Relaxed structures: GaAl2BN4

One point defect at a time was put into GaAl2BN4: B vacancy; N vacancy (next to 4 Al); Ga vacancy. The perfect cell has 32 atoms. Its lattice was held, and the atoms relaxed.

GaAl2BN4 (Pm), relaxed in r2SCAN+rVV10 (VASP):
{"group": "Pm", "cell": {"a": 3.111, "b": 2.94, "c": 8.837, "beta": 94.84}, "sites": [["Al", "1a", 0.8393, 0, 0.0155], ["Al", "1b", 0.3964, 0.5, 0.2691], ["B", "1b", 0.5711, 0.5, 0.7547], ["Ga", "1a", 0.9621, 0, 0.5297], ["N", "1a", 0.3665, 0, 0.1422], ["N", "1a", 0.4878, 0, 0.666], ["N", "1b", 0.7917, 0.5, 0.8943], ["N", "1b", 0.9257, 0.5, 0.3932]]}

GaAl2BN4 (Pm), relaxed in rev-vdW-DF2 (VASP):
{"group": "Pm", "cell": {"a": 3.128, "b": 2.955, "c": 8.882, "beta": 94.76}, "sites": [["Al", "1a", 0.8408, 0, 0.0152], ["Al", "1b", 0.3969, 0.5, 0.2693], ["B", "1b", 0.5693, 0.5, 0.7545], ["Ga", "1a", 0.9626, 0, 0.53], ["N", "1a", 0.3673, 0, 0.142], ["N", "1a", 0.4872, 0, 0.6666], ["N", "1b", 0.7908, 0.5, 0.8938], ["N", "1b", 0.9257, 0.5, 0.3934]]}

A neutral B vacancy in GaAl2BN4 (Pm), 32-atom cell, spin-polarized, relaxed in r2SCAN+rVV10 (VASP) (doubtful: a reported test of magnetic order or of stability may not show what is said of it):
31
Lattice="6.1396 0 1.0044 -3.0698 -5.8808 -0.5022 2.1574 0 -8.5699" pbc="T T T"
N 3.108 -4.411 -7.681
N 2.574 -1.52 -7.537
N 4.643 -4.411 -7.193
N 5.644 -1.421 -7.035
B 3.366 -4.411 -6.225
B 2.972 -1.65 -6.202
B 6.042 -1.291 -5.699
N 3.069 -5.775 -5.467
N 3.069 -3.046 -5.467
N 3.023 -0.46 -5.316
N 6.093 -2.481 -4.814
Ga 1.302 -2.929 -4.55
Ga 1.315 -0.037 -4.539
Ga 4.385 -2.903 -4.037
Ga 4.372 -0.012 -4.048
N 1.047 -4.411 -3.365
N 1.07 -1.484 -3.291
N 4.19 -4.411 -2.873
N 4.14 -1.456 -2.789
Al -0.664 -4.411 -2.499
Al 2.457 -4.411 -2.069
Al 2.425 -1.42 -2.005
Al 5.495 -1.521 -1.503
N -0.897 -5.834 -1.317
N -0.897 -2.987 -1.317
N 2.263 -2.914 -0.977
N 5.333 -0.026 -0.475
Al 0.571 -2.901 -0.125
Al 0.37 -0.019 0.008
Al 3.641 -0.04 0.377
Al 3.44 -2.921 0.51

A neutral B vacancy in GaAl2BN4 (Pm), 32-atom cell, spin-polarized, relaxed in rev-vdW-DF2 (VASP) (doubtful: a reported test of magnetic order or of stability may not show what is said of it):
31
Lattice="6.1739 0 1.0148 -3.0869 -5.9107 -0.5074 2.1623 0 -8.6152" pbc="T T T"
N 3.118 -4.433 -7.717
N 2.588 -1.529 -7.572
N 4.652 -4.433 -7.228
N 5.675 -1.426 -7.064
B 3.376 -4.433 -6.253
B 2.987 -1.658 -6.222
B 6.074 -1.298 -5.715
N 3.083 -5.804 -5.499
N 3.083 -3.062 -5.499
N 3.036 -0.459 -5.351
N 6.123 -2.497 -4.843
Ga 1.298 -2.94 -4.58
Ga 1.324 -0.037 -4.568
Ga 4.411 -2.918 -4.061
Ga 4.384 -0.015 -4.072
N 1.05 -4.433 -3.385
N 1.076 -1.49 -3.306
N 4.211 -4.433 -2.888
N 4.163 -1.465 -2.799
Al -0.671 -4.433 -2.517
Al 2.469 -4.433 -2.082
Al 2.439 -1.428 -2.015
Al 5.525 -1.528 -1.508
N -0.906 -5.863 -1.322
N -0.906 -3.003 -1.322
N 2.275 -2.929 -0.977
N 5.362 -0.026 -0.47
Al 0.571 -2.919 -0.127
Al 0.371 -0.015 0.013
Al 3.658 -0.036 0.381
Al 3.458 -2.94 0.52

A neutral N vacancy (next to 4 Al) in GaAl2BN4 (Pm), 32-atom cell, relaxed in r2SCAN+rVV10 (VASP):
31
Lattice="6.1396 0 1.0044 -3.0698 -5.8808 -0.5022 2.1574 0 -8.5699" pbc="T T T"
N 2.595 -4.415 -7.573
N 2.589 -1.474 -7.573
N 5.659 -4.407 -7.071
N 5.665 -1.466 -7.07
B -0.147 -4.41 -6.745
B 2.929 -4.418 -6.241
B 2.923 -1.471 -6.243
N -0.074 -2.939 -5.958
B 5.999 -1.463 -5.739
N 2.995 -2.942 -5.456
N 2.992 0 -5.456
N 6.069 0 -4.952
Ga 1.25 -2.944 -4.525
Ga 1.253 0 -4.524
Ga 4.32 -2.937 -4.023
Ga 4.318 0 -4.032
N 1.082 -4.419 -3.324
N 1.072 -1.468 -3.326
N 4.142 -4.413 -2.824
N 4.151 -1.462 -2.822
Al -0.629 -4.383 -2.511
Al 2.43 -4.488 -1.971
Al 2.441 -1.498 -2.009
Al 5.5 -1.393 -1.469
N -0.79 -2.896 -1.4
N 2.28 -2.985 -0.898
N 2.246 0 -0.931
Al 0.559 -2.945 -0.062
Al 0.58 0 -0.041
Al 3.629 -2.936 0.44
Al 3.494 0 0.456

A neutral N vacancy (next to 4 Al) in GaAl2BN4 (Pm), 32-atom cell, relaxed in rev-vdW-DF2 (VASP):
31
Lattice="6.1739 0 1.0148 -3.0869 -5.9107 -0.5074 2.1623 0 -8.6152" pbc="T T T"
N 2.608 -4.437 -7.608
N 2.599 -1.481 -7.606
N 5.686 -4.429 -7.099
N 5.695 -1.473 -7.101
B -0.148 -4.433 -6.779
B 2.946 -4.44 -6.271
B 2.939 -1.478 -6.272
N -0.077 -2.953 -5.996
B 6.033 -1.47 -5.763
N 3.01 -2.958 -5.488
N 3.006 0 -5.488
N 6.101 0 -4.98
Ga 1.251 -2.958 -4.551
Ga 1.255 0 -4.55
Ga 4.336 0 -4.053
Ga 4.338 -2.952 -4.043
N 1.084 -4.441 -3.344
N 1.075 -1.475 -3.344
N 4.161 -4.436 -2.837
N 4.171 -1.47 -2.837
Al -0.636 -4.404 -2.527
Al 2.44 -4.516 -1.98
Al 2.451 -1.507 -2.02
Al 5.527 -1.395 -1.473
N -0.798 -2.908 -1.407
N 2.289 -3.003 -0.9
N 2.255 0 -0.934
Al 0.557 -2.959 -0.06
Al 0.574 0 -0.042
Al 3.644 -2.952 0.447
Al 3.511 0 0.462

A neutral Ga vacancy in GaAl2BN4 (Pm), 32-atom cell, spin-polarized, relaxed in r2SCAN+rVV10 (VASP):
31
Lattice="6.1396 0 1.0044 -3.0698 -5.8808 -0.5022 2.1574 0 -8.5699" pbc="T T T"
N 2.571 -4.418 -7.565
N 2.612 -1.484 -7.557
N 5.682 -4.397 -7.055
N 5.641 -1.463 -7.062
B -0.114 -4.36 -6.736
B 2.929 -4.499 -6.24
B 2.956 -1.521 -6.234
N -0.061 -2.941 -5.948
B 5.998 -1.381 -5.738
N 2.899 0 -5.54
N 3.009 -2.94 -5.446
N 6.168 0 -5.035
Ga 1.263 -3.025 -4.535
Ga 1.209 0 -4.513
Ga 4.333 -2.856 -4.033
N 1.07 -1.501 -3.346
N 1.064 -4.386 -3.248
N 4.14 -4.38 -2.844
N 4.134 -1.495 -2.746
Al -0.656 -4.425 -2.519
Al 2.451 -4.423 -1.997
Al 2.414 -1.456 -2.017
Al 5.521 -1.457 -1.495
N -0.815 -2.943 -1.401
N 2.255 -2.938 -0.899
N 2.235 0 -0.9
N 5.34 0 -0.37
Al 0.533 -2.95 -0.061
Al 0.541 0 -0.035
Al 3.603 -2.931 0.441
Al 3.591 0 0.426

A neutral Ga vacancy in GaAl2BN4 (Pm), 32-atom cell, spin-polarized, relaxed in rev-vdW-DF2 (VASP):
31
Lattice="6.1739 0 1.0148 -3.0869 -5.9107 -0.5074 2.1623 0 -8.6152" pbc="T T T"
N 2.583 -4.44 -7.598
N 2.638 -1.489 -7.594
N 5.725 -4.422 -7.086
N 5.67 -1.47 -7.091
B -0.12 -4.414 -6.758
B 2.954 -4.521 -6.261
B 2.967 -1.497 -6.25
N -0.069 -2.959 -5.982
B 6.041 -1.39 -5.754
N 2.91 0 -5.564
N 3.018 -2.951 -5.475
N 6.222 0 -5.073
Ga 1.257 -3.055 -4.551
Ga 1.22 0 -4.536
Ga 4.344 -2.855 -4.043
N 1.068 -1.509 -3.363
N 1.062 -4.43 -3.271
N 4.155 -4.402 -2.856
N 4.149 -1.481 -2.764
Al -0.656 -4.446 -2.543
Al 2.449 -4.447 -2.019
Al 2.431 -1.464 -2.036
Al 5.535 -1.464 -1.512
N -0.829 -2.956 -1.406
N 2.258 -2.954 -0.899
N 2.245 0 -0.904
N 5.365 0 -0.364
Al 0.526 -2.965 -0.066
Al 0.545 0 -0.046
Al 3.613 -2.946 0.441
Al 3.608 0 0.425
